Relaxed structures: Sc2ZrPdCu2Al3

In Sc2ZrPdCu2Al3, every Pd atom was replaced by Zn, Ag or Au. Each began in the structure of Sc2ZrPdCu2Al3, and the atoms and the lattice relaxed within its symmetry.

Sc2ZrPdCu2Al3 (Amm2), relaxed in PBEsol (our DFT code):
{"group": "Amm2", "cell": {"a": 3.746, "b": 11.801, "c": 6.784}, "sites": [["Al", "2b", 0.5, 0, 0.0494], ["Al", "4e", 0.5, 0.126, 0.6628], ["Cu", "4e", 0.5, 0.1676, 0.292], ["Pd", "2a", 0, 0, 0.7975], ["Sc", "4d", 0, 0.2075, 0.9996], ["Zr", "2a", 0, 0, 0.3759]]}

Sc2ZrPdCu2Al3 (Amm2), relaxed in vdW-DF3-opt2 (Quantum ESPRESSO):
{"group": "Amm2", "cell": {"a": 3.754, "b": 11.839, "c": 6.807}, "sites": [["Al", "2b", 0.5, 0, 0.0504], ["Al", "4e", 0.5, 0.1265, 0.6624], ["Cu", "4e", 0.5, 0.168, 0.2917], ["Pd", "2a", 0, 0, 0.7979], ["Sc", "4d", 0, 0.2075, 0.9995], ["Zr", "2a", 0, 0, 0.3761]]}

Sc2ZrPdCu2Al3 (Amm2), relaxed in AM05 (VASP):
{"group": "Amm2", "cell": {"a": 3.757, "b": 11.798, "c": 6.783}, "sites": [["Al", "2b", 0.5, 0, 0.0487], ["Al", "4e", 0.5, 0.1253, 0.6631], ["Cu", "4e", 0.5, 0.1677, 0.2919], ["Pd", "2a", 0, 0, 0.7977], ["Sc", "4d", 0, 0.2076, 0.9996], ["Zr", "2a", 0, 0, 0.376]]}

Sc2ZrPdCu2Al3 (Amm2), relaxed in r2SCAN+SOC (our DFT code) (doubtful: it relaxed to a cell whose proportions differ from the given one's by over 8%):
{"group": "Amm2", "cell": {"a": 4.097, "b": 11.388, "c": 6.54}, "sites": [["Al", "2b", 0.5, 0, 0.0408], ["Al", "4e", 0.5, 0.1223, 0.6672], ["Cu", "4e", 0.5, 0.1669, 0.2923], ["Pd", "2a", 0, 0, 0.7983], ["Sc", "4d", 0, 0.2115, 0.0018], ["Zr", "2a", 0, 0, 0.37]]}

Sc2ZrPdCu2Al3 (Amm2), relaxed in HSE06 (our DFT code) (doubtful: it relaxed to a cell whose proportions differ from the given one's by over 8%):
{"group": "Amm2", "cell": {"a": 3.564, "b": 12.265, "c": 7.025}, "sites": [["Al", "2b", 0.5, 0, 0.0541], ["Al", "4e", 0.5, 0.1277, 0.6605], ["Cu", "4e", 0.5, 0.1675, 0.2922], ["Pd", "2a", 0, 0, 0.7974], ["Sc", "4d", 0, 0.2049, 0.9968], ["Zr", "2a", 0, 0, 0.381]]}

Sc2ZrZnCu2Al3 (Amm2), relaxed in PBEsol (our DFT code):
{"group": "Amm2", "cell": {"a": 3.909, "b": 11.571, "c": 6.609}, "sites": [["Al", "2b", 0.5, 0, 0.0465], ["Al", "4e", 0.5, 0.1248, 0.6636], ["Cu", "4e", 0.5, 0.1677, 0.2916], ["Sc", "4d", 0, 0.2099, 0.0031], ["Zn", "2a", 0, 0, 0.7952], ["Zr", "2a", 0, 0, 0.3731]]}

Sc2ZrZnCu2Al3 (Amm2), relaxed in r2SCAN+SOC (our DFT code):
{"group": "Amm2", "cell": {"a": 3.93, "b": 11.644, "c": 6.649}, "sites": [["Al", "2b", 0.5, 0, 0.0451], ["Al", "4e", 0.5, 0.1241, 0.6644], ["Cu", "4e", 0.5, 0.1675, 0.2917], ["Sc", "4d", 0, 0.2102, 0.0031], ["Zn", "2a", 0, 0, 0.7955], ["Zr", "2a", 0, 0, 0.3726]]}

Sc2ZrZnCu2Al3 (Amm2), relaxed in HSE06 (our DFT code):
{"group": "Amm2", "cell": {"a": 3.983, "b": 11.666, "c": 6.643}, "sites": [["Al", "2b", 0.5, 0, 0.0467], ["Al", "4e", 0.5, 0.1235, 0.6631], ["Cu", "4e", 0.5, 0.1679, 0.2916], ["Sc", "4d", 0, 0.2114, 0.0043], ["Zn", "2a", 0, 0, 0.7963], ["Zr", "2a", 0, 0, 0.3706]]}

Sc2ZrAgCu2Al3 (Amm2), relaxed in PBEsol (our DFT code):
{"group": "Amm2", "cell": {"a": 4.037, "b": 11.488, "c": 6.597}, "sites": [["Ag", "2a", 0, 0, 0.7988], ["Al", "2b", 0.5, 0, 0.0496], ["Al", "4e", 0.5, 0.1256, 0.662], ["Cu", "4e", 0.5, 0.1677, 0.2916], ["Sc", "4d", 0, 0.2139, 0.0051], ["Zr", "2a", 0, 0, 0.3657]]}

Sc2ZrAgCu2Al3 (Amm2), relaxed in r2SCAN+SOC (our DFT code):
{"group": "Amm2", "cell": {"a": 4.103, "b": 11.506, "c": 6.602}, "sites": [["Ag", "2a", 0, 0, 0.7997], ["Al", "2b", 0.5, 0, 0.0481], ["Al", "4e", 0.5, 0.1247, 0.6627], ["Cu", "4e", 0.5, 0.1677, 0.2916], ["Sc", "4d", 0, 0.2145, 0.0049], ["Zr", "2a", 0, 0, 0.3652]]}

Sc2ZrAgCu2Al3 (Amm2), relaxed in HSE06 (our DFT code):
{"group": "Amm2", "cell": {"a": 4.156, "b": 11.535, "c": 6.577}, "sites": [["Ag", "2a", 0, 0, 0.802], ["Al", "2b", 0.5, 0, 0.049], ["Al", "4e", 0.5, 0.1232, 0.6619], ["Cu", "4e", 0.5, 0.1687, 0.2908], ["Sc", "4d", 0, 0.2153, 0.0049], ["Zr", "2a", 0, 0, 0.3655]]}

Sc2ZrAuCu2Al3 (Amm2), relaxed in PBEsol (our DFT code):
{"group": "Amm2", "cell": {"a": 3.997, "b": 11.535, "c": 6.625}, "sites": [["Al", "2b", 0.5, 0, 0.0493], ["Al", "4e", 0.5, 0.1267, 0.6624], ["Au", "2a", 0, 0, 0.7969], ["Cu", "4e", 0.5, 0.1672, 0.2923], ["Sc", "4d", 0, 0.212, 0.004], ["Zr", "2a", 0, 0, 0.3678]]}

Sc2ZrAuCu2Al3 (Amm2), relaxed in vdW-DF3-opt2 (Quantum ESPRESSO):
{"group": "Amm2", "cell": {"a": 4.004, "b": 11.576, "c": 6.652}, "sites": [["Al", "2b", 0.5, 0, 0.0504], ["Al", "4e", 0.5, 0.1272, 0.6619], ["Au", "2a", 0, 0, 0.7972], ["Cu", "4e", 0.5, 0.1675, 0.2921], ["Sc", "4d", 0, 0.2119, 0.0039], ["Zr", "2a", 0, 0, 0.3681]]}

Sc2ZrAuCu2Al3 (Amm2), relaxed in AM05 (VASP):
{"group": "Amm2", "cell": {"a": 3.997, "b": 11.548, "c": 6.627}, "sites": [["Al", "2b", 0.5, 0, 0.0485], ["Al", "4e", 0.5, 0.1258, 0.6627], ["Au", "2a", 0, 0, 0.7972], ["Cu", "4e", 0.5, 0.1673, 0.2922], ["Sc", "4d", 0, 0.2119, 0.004], ["Zr", "2a", 0, 0, 0.3682]]}

Sc2ZrAuCu2Al3 (Amm2), relaxed in r2SCAN+SOC (our DFT code):
{"group": "Amm2", "cell": {"a": 4.031, "b": 11.585, "c": 6.644}, "sites": [["Al", "2b", 0.5, 0, 0.0472], ["Al", "4e", 0.5, 0.1256, 0.6636], ["Au", "2a", 0, 0, 0.7972], ["Cu", "4e", 0.5, 0.1671, 0.2925], ["Sc", "4d", 0, 0.212, 0.0035], ["Zr", "2a", 0, 0, 0.3679]]}

Sc2ZrAuCu2Al3 (Amm2), relaxed in HSE06 (our DFT code):
{"group": "Amm2", "cell": {"a": 4.094, "b": 11.597, "c": 6.604}, "sites": [["Al", "2b", 0.5, 0, 0.0476], ["Al", "4e", 0.5, 0.1245, 0.6632], ["Au", "2a", 0, 0, 0.799], ["Cu", "4e", 0.5, 0.1676, 0.2921], ["Sc", "4d", 0, 0.2131, 0.0037], ["Zr", "2a", 0, 0, 0.367]]}
